Relaxed structures: Al4P3As

A uniaxial stress strained Al4P3As along [010]. Positive strain is tensile. Indices refer to the conventional cell of the ordered crystal (Cm). On the cubic axes of the simpler crystal in which P and As aren't told apart, [010] is of the type <110>. The atoms and the rest of the lattice relaxed, so that the only stress is the imposed one.

Al4P3As (Cm), -1.2% uniaxial strain along [010], relaxed in r2SCAN (VASP):
{"group": "Cm", "cell": {"a": 12.965, "b": 3.858, "c": 6.789, "beta": 99.77}, "sites": [["Al", "2a", 0.0014, 0.5, 0.5007], ["Al", "2a", 0.2513, 0, 0.7442], ["Al", "2a", 0.2528, 0.5, 0.2585], ["Al", "2a", 0.4954, 0.5, 0.9993], ["As", "2a", 0.1868, 0, 0.0613], ["P", "2a", 0.1874, 0.5, 0.5623], ["P", "2a", 0.4366, 0, 0.8092], ["P", "2a", 0.4383, 0.5, 0.3146]]}

Al4P3As (Cm), -1.2% uniaxial strain along [010], relaxed in PBE (VASP):
{"group": "Cm", "cell": {"a": 13.056, "b": 3.885, "c": 6.836, "beta": 99.77}, "sites": [["Al", "2a", 0.0015, 0.5, 0.5007], ["Al", "2a", 0.2514, 0, 0.7436], ["Al", "2a", 0.253, 0.5, 0.2592], ["Al", "2a", 0.495, 0.5, 0.9992], ["As", "2a", 0.1867, 0, 0.0612], ["P", "2a", 0.1874, 0.5, 0.5624], ["P", "2a", 0.4366, 0, 0.8089], ["P", "2a", 0.4385, 0.5, 0.3148]]}

Al4P3As (Cm), -2.4% uniaxial strain along [010], relaxed in r2SCAN (VASP):
{"group": "Cm", "cell": {"a": 12.981, "b": 3.812, "c": 6.814, "beta": 99.51}, "sites": [["Al", "2a", 0.0016, 0.5, 0.5013], ["Al", "2a", 0.2515, 0, 0.745], ["Al", "2a", 0.253, 0.5, 0.2591], ["Al", "2a", 0.4957, 0.5, 0.9999], ["As", "2a", 0.1866, 0, 0.0606], ["P", "2a", 0.1871, 0.5, 0.5616], ["P", "2a", 0.4364, 0, 0.8086], ["P", "2a", 0.4381, 0.5, 0.3139]]}

Al4P3As (Cm), -2.4% uniaxial strain along [010], relaxed in PBE (VASP):
{"group": "Cm", "cell": {"a": 13.072, "b": 3.838, "c": 6.862, "beta": 99.52}, "sites": [["Al", "2a", 0.0017, 0.5, 0.5013], ["Al", "2a", 0.2516, 0, 0.7444], ["Al", "2a", 0.2532, 0.5, 0.2598], ["Al", "2a", 0.4952, 0.5, 0.9998], ["As", "2a", 0.1865, 0, 0.0605], ["P", "2a", 0.1871, 0.5, 0.5617], ["P", "2a", 0.4364, 0, 0.8083], ["P", "2a", 0.4382, 0.5, 0.3141]]}

Al4P3As (Cm), -3.6% uniaxial strain along [010], relaxed in r2SCAN (VASP):
{"group": "Cm", "cell": {"a": 12.997, "b": 3.765, "c": 6.839, "beta": 99.27}, "sites": [["Al", "2a", 0.0018, 0.5, 0.502], ["Al", "2a", 0.2518, 0, 0.7457], ["Al", "2a", 0.2532, 0.5, 0.2598], ["Al", "2a", 0.4959, 0.5, 0.0006], ["As", "2a", 0.1863, 0, 0.0599], ["P", "2a", 0.1869, 0.5, 0.5609], ["P", "2a", 0.4362, 0, 0.8079], ["P", "2a", 0.4379, 0.5, 0.3132]]}

Al4P3As (Cm), -3.6% uniaxial strain along [010], relaxed in PBE (VASP):
{"group": "Cm", "cell": {"a": 13.089, "b": 3.791, "c": 6.887, "beta": 99.28}, "sites": [["Al", "2a", 0.0019, 0.5, 0.5019], ["Al", "2a", 0.2519, 0, 0.7452], ["Al", "2a", 0.2535, 0.5, 0.2605], ["Al", "2a", 0.4955, 0.5, 0.0005], ["As", "2a", 0.1863, 0, 0.0598], ["P", "2a", 0.1869, 0.5, 0.561], ["P", "2a", 0.4362, 0, 0.8077], ["P", "2a", 0.438, 0.5, 0.3134]]}

Al4P3As (Cm), -3.6% uniaxial strain along [010], other dimensions held, relaxed in r2SCAN (VASP):
{"group": "Cm", "cell": {"a": 12.95, "b": 3.765, "c": 6.763, "beta": 100.03}, "sites": [["Al", "2a", 0.0018, 0.5, 0.5022], ["Al", "2a", 0.2518, 0, 0.7457], ["Al", "2a", 0.2533, 0.5, 0.2599], ["Al", "2a", 0.4959, 0.5, 0.0008], ["As", "2a", 0.1862, 0, 0.0596], ["P", "2a", 0.1868, 0.5, 0.5608], ["P", "2a", 0.4362, 0, 0.8079], ["P", "2a", 0.4379, 0.5, 0.3132]]}

Al4P3As (Cm), -3.6% uniaxial strain along [010], other dimensions held, relaxed in PBE (VASP):
{"group": "Cm", "cell": {"a": 13.039, "b": 3.791, "c": 6.81, "beta": 100.03}, "sites": [["Al", "2a", 0.002, 0.5, 0.5022], ["Al", "2a", 0.2519, 0, 0.7451], ["Al", "2a", 0.2535, 0.5, 0.2606], ["Al", "2a", 0.4954, 0.5, 0.0007], ["As", "2a", 0.1862, 0, 0.0595], ["P", "2a", 0.1868, 0.5, 0.5609], ["P", "2a", 0.4362, 0, 0.8076], ["P", "2a", 0.438, 0.5, 0.3136]]}
